Relaxed structures: Pd3Ag13

In Pd3Ag13, one Pd atom in 6 (next to 11 Ag and 1 Pd) was replaced by Li or Zn. All runs used one cell of 32 atoms, in which the atoms and the lattice relaxed.

Pd3Ag13 (Amm2), relaxed in r2SCAN+D3(BJ):
{"group": "Amm2", "cell": {"a": 8.144, "b": 7.89, "c": 8.148}, "sites": [["Ag", "2a", 0, 0, 0.5023], ["Ag", "2b", 0.5, 0, 0.5015], ["Ag", "2b", 0.5, 0, 0.9986], ["Ag", "4c", 0.2482, 0, 0.2499], ["Ag", "4d", 0, 0.2467, 0.7513], ["Ag", "4e", 0.5, 0.248, 0.7502], ["Ag", "8f", 0.2481, 0.2483, 0.0002], ["Pd", "2a", 0, 0, 0.0008], ["Pd", "4c", 0.2497, 0, 0.7503]]}

Li substituting for Pd (next to 11 Ag and 1 Pd) in Pd3Ag13 (Amm2), 1 in 6, relaxed in r2SCAN:
32
Lattice="0 -7.9605 0 8.1886 0 0.0046 0.0046 0 8.2163" pbc="T T T"
Ag 2.032 -5.982 0.004
Ag 6.16 -5.983 0.003
Ag -0.001 -3.98 0.017
Ag 4.098 -3.98 0.014
Ag 2.032 -1.978 0.004
Ag 6.16 -1.978 0.003
Ag 4.097 -5.95 2.057
Ag 0.001 -5.941 2.063
Pd 2.044 -3.98 2.059
Pd 6.148 -3.98 2.058
Ag 0.001 -2.02 2.063
Ag 4.097 -2.01 2.057
Ag 2.032 0 2.052
Ag 6.16 0 2.053
Ag 2.031 -5.958 4.11
Ag 6.161 -5.955 4.111
Pd 0.003 -3.98 4.114
Ag 4.097 -3.98 4.098
Ag 2.031 -2.003 4.11
Ag 6.161 -2.006 4.111
Ag 0.003 0 4.127
Ag 4.094 0 4.125
Ag 0.011 -6.001 6.168
Ag 4.096 -5.997 6.165
Ag 2.04 -3.98 6.161
Ag 6.164 -3.98 6.161
Ag 0.011 -1.96 6.168
Ag 4.096 -1.963 6.165
Li 2.001 0 6.211
Pd 6.154 0 6.168
Pd 0.013 0 8.212
Ag 4.099 0 8.205

Li substituting for Pd (next to 11 Ag and 1 Pd) in Pd3Ag13 (Amm2), 1 in 6, relaxed in PBEsol:
32
Lattice="0 -7.9377 0 8.0631 0 0.0043 0.0043 0 8.0775" pbc="T T T"
Ag 2.002 -5.964 0.003
Ag 6.063 -5.963 0.004
Ag 0 -3.969 0.016
Ag 4.033 -3.969 0.015
Ag 2.002 -1.974 0.003
Ag 6.063 -1.975 0.004
Ag 0.001 -5.931 2.026
Ag 4.033 -5.935 2.023
Pd 2.01 -3.969 2.026
Pd 6.055 -3.969 2.027
Ag 0.001 -2.007 2.026
Ag 4.033 -2.002 2.023
Ag 2.003 0 2.017
Ag 6.062 0 2.019
Ag 2.003 -5.942 4.041
Ag 6.065 -5.941 4.043
Pd 0.004 -3.969 4.038
Ag 4.034 -3.969 4.03
Ag 2.003 -1.996 4.041
Ag 6.065 -1.997 4.043
Ag 0.005 0 4.058
Ag 4.031 0 4.057
Ag 0.011 -5.978 6.063
Ag 4.034 -5.976 6.062
Ag 2.01 -3.969 6.057
Ag 6.067 -3.969 6.057
Ag 0.011 -1.96 6.063
Ag 4.034 -1.962 6.062
Li 1.977 0 6.099
Pd 6.061 0 6.068
Pd 0.009 0 8.069
Ag 4.035 0 8.067

Li substituting for Pd (next to 11 Ag and 1 Pd) in Pd3Ag13 (Amm2), 1 in 6, relaxed in r2SCAN+D3(BJ):
32
Lattice="0 -7.8909 0 8.1246 0 0.0049 0.0049 0 8.1542" pbc="T T T"
Ag 0.001 -3.945 0.014
Ag 4.064 -3.945 0.012
Ag 0.002 -5.892 2.047
Ag 4.064 -5.9 2.042
Pd 2.029 -3.945 2.044
Pd 6.099 -3.945 2.043
Ag 0.002 -1.999 2.047
Ag 4.064 -1.991 2.042
Ag 2.018 0 2.037
Ag 6.11 0 2.038
Ag 2.017 -5.911 4.083
Ag 6.111 -5.905 4.081
Pd 0.005 -3.945 4.084
Ag 4.064 -3.945 4.07
Ag 2.017 -1.98 4.083
Ag 6.111 -1.986 4.081
Ag 0.006 0 4.096
Ag 4.059 0 4.095
Ag 0.015 -5.95 6.122
Ag 4.06 -5.946 6.119
Ag 2.025 -3.945 6.115
Ag 6.114 -3.945 6.116
Ag 0.015 -1.941 6.122
Ag 4.06 -1.944 6.119
Pd 6.106 0 6.121
Li 1.989 0 6.161
Pd 0.015 0 8.148
Ag 4.065 0 8.143
Ag 2.023 -5.933 8.154
Ag 6.115 -5.929 8.157
Ag 2.023 -1.958 8.154
Ag 6.115 -1.962 8.157

Zn substituting for Pd (next to 11 Ag and 1 Pd) in Pd3Ag13 (Amm2), 1 in 6, relaxed in r2SCAN:
32
Lattice="0 -8.0305 0 8.1521 0 0.0096 0.0096 0 8.1718" pbc="T T T"
Ag 2.03 -6.018 0.009
Ag 4.088 -4.015 0.022
Ag 8.147 -4.015 0.031
Ag 2.03 -2.013 0.009
Ag 0.003 -6 2.048
Ag 0.003 -2.031 2.048
Ag 2.026 0 2.04
Ag 6.14 0 2.04
Ag 4.085 -6.005 2.052
Pd 2.037 -4.015 2.057
Pd 6.126 -4.015 2.052
Ag 4.085 -2.026 2.052
Ag 2.025 -6.017 4.096
Ag 6.132 -6.011 4.091
Ag 4.081 -4.015 4.078
Pd 8.153 -4.015 4.089
Ag 2.025 -2.013 4.096
Ag 6.132 -2.02 4.091
Ag 0.012 0 4.113
Ag 4.065 0 4.116
Ag 4.074 -6.056 6.134
Ag 0.011 -6.035 6.126
Ag 2.036 -4.015 6.125
Ag 6.13 -4.015 6.132
Ag 0.011 -1.995 6.126
Ag 4.074 -1.975 6.134
Pd 6.132 0 6.136
Zn 1.964 0 6.216
Pd 0.057 0 8.127
Ag 6.145 -6.042 8.177
Ag 6.145 -1.988 8.177
Ag 4.078 0 8.16

Zn substituting for Pd (next to 11 Ag and 1 Pd) in Pd3Ag13 (Amm2), 1 in 6, relaxed in PBEsol:
32
Lattice="0 -7.939 0 8.065 0 0.0061 0.006 0 8.0749" pbc="T T T"
Ag 2.009 -5.952 0.006
Ag 6.067 -5.969 0.004
Ag 4.042 -3.97 0.019
Ag 8.061 -3.97 0.025
Ag 2.009 -1.987 0.006
Ag 6.067 -1.97 0.004
Ag 0.002 -5.936 2.023
Ag 4.039 -5.937 2.026
Pd 2.012 -3.97 2.033
Pd 6.061 -3.97 2.028
Ag 0.002 -2.003 2.023
Ag 4.039 -2.002 2.026
Ag 2.005 0 2.015
Ag 6.07 0 2.015
Ag 2.003 -5.951 4.047
Ag 6.064 -5.944 4.041
Ag 4.036 -3.97 4.03
Pd 8.066 -3.97 4.034
Ag 2.003 -1.988 4.047
Ag 6.064 -1.995 4.041
Ag 0.008 0 4.061
Ag 4.023 0 4.063
Ag 0.009 -5.965 6.054
Ag 4.03 -5.983 6.061
Ag 2.013 -3.97 6.052
Ag 6.062 -3.97 6.057
Ag 0.009 -1.974 6.054
Ag 4.03 -1.956 6.061
Zn 1.952 0 6.126
Pd 6.065 0 6.065
Pd 0.042 0 8.037
Ag 4.032 0 8.064

Zn substituting for Pd (next to 11 Ag and 1 Pd) in Pd3Ag13 (Amm2), 1 in 6, relaxed in r2SCAN+D3(BJ):
32
Lattice="0 -7.9725 0 8.0891 0 0.0076 0.0076 0 8.1008" pbc="T T T"
Ag 2.015 -5.976 0.006
Ag 4.055 -3.986 0.019
Ag 8.085 -3.986 0.026
Ag 2.015 -1.996 0.006
Ag 0.003 -5.959 2.03
Ag 4.052 -5.963 2.033
Pd 2.021 -3.986 2.038
Pd 6.078 -3.986 2.032
Ag 0.003 -2.013 2.03
Ag 4.052 -2.009 2.033
Ag 2.011 0 2.022
Ag 6.09 0 2.022
Ag 4.048 -3.986 4.044
Ag 2.009 -5.976 4.062
Ag 6.083 -5.969 4.055
Pd 8.09 -3.986 4.052
Ag 2.009 -1.996 4.062
Ag 6.083 -2.004 4.055
Ag 0.012 0 4.077
Ag 4.031 0 4.079
Ag 0.011 -5.992 6.074
Ag 4.041 -6.01 6.08
Ag 2.02 -3.986 6.072
Ag 6.081 -3.986 6.077
Ag 0.011 -1.981 6.074
Ag 4.041 -1.962 6.08
Pd 6.083 0 6.082
Zn 1.956 0 6.151
Ag 6.094 -5.997 8.104
Ag 6.094 -1.976 8.104
Pd 0.052 0 8.06
Ag 4.043 0 8.088
